Computed properties of LiSiNO (Pmmn)

This crystal was modelled from LiTiNO (Pmmn; itself a constructed crystal) by replacing Ti by Sn, then replacing Sn by Si.

PBEsol: plane-wave DFT (VASP), gave the structure
HSE06: hybrid DFT (VASP), at the PBEsol geometry
MACE-MPA-0: machine-learned potential, relaxed for itself
r2SCAN: meta-GGA DFT (VASP), relaxed for itself

Computing times, on virtual CPUs of a shared Intel Xeon server
Method | k-points | One run
PBEsol (VASP) | 8×6×4 | 39 s on 1 CPU
r2SCAN (VASP) | 8×6×4 | 1.9 min on 1 CPU
TASK (VASP) | 8×6×4 | 7.1 min on 1 CPU
PBE0-1/3 (VASP) | 4×3×2 | 2.4 min on 1 CPU
HSE06 (VASP) | 4×3×2 | 95 s on 1 CPU
RPA@r2SCAN (VASP) | n/a | 33 min on 8 CPUs
MACE-MPA-0 | n/a | under 1 s on 1 CPU
One run is the wall time to compute the 8-atom cell from scratch, at fixed geometry with those k-points, plus any analysis of its bands, orbitals and charges, which differs between methods. The RPA's time for a cell covers about twenty starts of its program, on the primitive cell and several k-meshes, which count as one run.

{"space_group": "Pmmn (No. 59, origin choice 1)", "abc_angstrom": [2.712, 3.834, 5.819], "angles": [90, 90, 90], "sites": [["Li", "2a", 0, 0, 0.1149], ["N", "2b", 0.5, 0, 0.407], ["O", "2b", 0, 0.5, 0.1625], ["Si", "2a", 0, 0, 0.6259]]}

Li has 2 N at 2.17 and 4 O at 1.94 to 2.11 Å; Si has 4 N at 1.86 to 1.93 and 2 O at 1.83 Å.

At 0 K, PBEsol finds no imaginary vibration at the zone centre. The RPA's numerical error is about 5 meV per atom in a crystal with a clear gap and 15 in one without, or at times three times that, so it doesn't resolve smaller differences. In RPA@r2SCAN (VASP), at the PBEsol geometry and so with some strain energy, this crystal's formation energy from the elements is −1.804 eV/atom.

Property | PBEsol | HSE06 | MACE-MPA-0 | r2SCAN
Band gap (eV) | 4.02 | 5.57 | n/a | 4.86
Formation energy (eV/atom) | −1.795 | n/a | −1.658 | −1.845
Volume per atom (Å³) | 7.56 | n/a | 7.96 | 7.50
Bulk modulus (GPa) | 174 | n/a | 153 | n/a
Harmonic-mean electron mass (m_e) | n/a | n/a | n/a | 0.542
Shear modulus (GPa) | 152 | n/a | 120 | n/a

In PBEsol the gap is direct; the valence edge is mainly N p; the conduction edge is mainly Si s and N p. PBE0-1/3 typically makes a semiconductor's gap 1.1 eV too wide. The hybrid PBE0-1/3 in the program VASP disagrees on the band gap, giving 7.12 eV.

A sample of this composition has been made, with a cell that fits Pca21 (quoted by Wikipedia (n.d.)).